Relaxed structures: HfTiGeSi3

Shear strain was applied to HfTiGeSi3 between [001] and [010]. The strain is the decrease of the right angle between them, in hundredths of a radian. Indices refer to the conventional cell of the ordered crystal (C2). Only the atoms relaxed in the strained cells.

HfTiGeSi3 (C2), +1.5% shear strain between [001] and [010], relaxed in LDA (VASP):
6
Lattice="1.2367 4.2144 2.14 1.1736 -4.1964 2.14 2.58 0.0193 -4.2797" pbc="T T T"
Si 3.806 2.906 -2.135
Ge 2.467 -3.459 0.001
Si 2.488 -0.725 -0.006
Hf 2.506 2.121 -0.003
Si 1.188 -2.841 2.143
Ti 1.21 -0.003 2.142

HfTiGeSi3 (C2), +3% shear strain between [001] and [010], relaxed in LDA (VASP):
6
Lattice="1.2683 4.2235 2.14 1.1421 -4.1873 2.14 2.58 0.0387 -4.2797" pbc="T T T"
Si 3.828 2.935 -2.13
Ge 2.438 -3.441 0.001
Si 2.481 -0.707 -0.012
Hf 2.517 2.14 -0.007
Si 1.171 -2.831 2.147
Ti 1.215 0.006 2.143

HfTiGeSi3 (C2), +4.5% shear strain between [001] and [010], relaxed in LDA (VASP):
6
Lattice="1.2998 4.2325 2.14 1.1105 -4.1783 2.14 2.58 0.058 -4.2797" pbc="T T T"
Si 3.849 2.964 -2.125
Ge 2.409 -3.422 0.001
Si 2.474 -0.688 -0.019
Hf 2.528 2.158 -0.011
Ti 1.22 0.015 2.145
Si 1.154 -2.822 2.15
